Relaxed structures: In2Ga2SSe3

Biaxial strain was applied to In2Ga2SSe3 in the (0001) plane. Positive strain is tensile. The atoms and the rest of the lattice relaxed, so that the only stress is the imposed one.

In2Ga2SSe3 (P3m1), +1.5% biaxial strain in the (0001) plane, relaxed in PBE+D3(BJ):
{"group": "P3m1", "cell": {"a": 3.911, "c": 16.133}, "sites": [["Ga", "1a", 0, 0, 0.335], ["Ga", "1c", "2/3", "1/3", 0.6676], ["In", "1a", 0, 0, 0.1723], ["In", "1c", "2/3", "1/3", 0.8307], ["S", "1a", 0, 0, 0.9028], ["Se", "1a", 0, 0, 0.5982], ["Se", "1c", "2/3", "1/3", 0.0889], ["Se", "1c", "2/3", "1/3", 0.4046]]}

In2Ga2SSe3 (P3m1), +3% biaxial strain in the (0001) plane, relaxed in PBE+D3(BJ):
{"group": "P3m1", "cell": {"a": 3.969, "c": 15.967}, "sites": [["Ga", "1a", 0, 0, 0.3358], ["Ga", "1c", "2/3", "1/3", 0.6668], ["In", "1a", 0, 0, 0.1713], ["In", "1c", "2/3", "1/3", 0.8318], ["S", "1a", 0, 0, 0.9024], ["Se", "1a", 0, 0, 0.5984], ["Se", "1c", "2/3", "1/3", 0.0891], ["Se", "1c", "2/3", "1/3", 0.4044]]}

In2Ga2SSe3 (P3m1), +4.5% biaxial strain in the (0001) plane, relaxed in PBE+D3(BJ):
{"group": "P3m1", "cell": {"a": 4.027, "c": 15.786}, "sites": [["Ga", "1a", 0, 0, 0.3367], ["Ga", "1c", "2/3", "1/3", 0.666], ["In", "1a", 0, 0, 0.17], ["In", "1c", "2/3", "1/3", 0.8332], ["S", "1a", 0, 0, 0.9021], ["Se", "1a", 0, 0, 0.5986], ["Se", "1c", "2/3", "1/3", 0.0891], ["Se", "1c", "2/3", "1/3", 0.4043]]}

In2Ga2SSe3 (P3m1), +4.5% biaxial strain in the (0001) plane, other dimensions held, relaxed in PBE+D3(BJ):
{"group": "P3m1", "cell": {"a": 4.027, "c": 16.283}, "sites": [["Ga", "1a", 0, 0, 0.3343], ["Ga", "1c", "2/3", "1/3", 0.6684], ["In", "1a", 0, 0, 0.1719], ["In", "1c", "2/3", "1/3", 0.8312], ["S", "1a", 0, 0, 0.8986], ["Se", "1a", 0, 0, 0.6023], ["Se", "1c", "2/3", "1/3", 0.0928], ["Se", "1c", "2/3", "1/3", 0.4005]]}
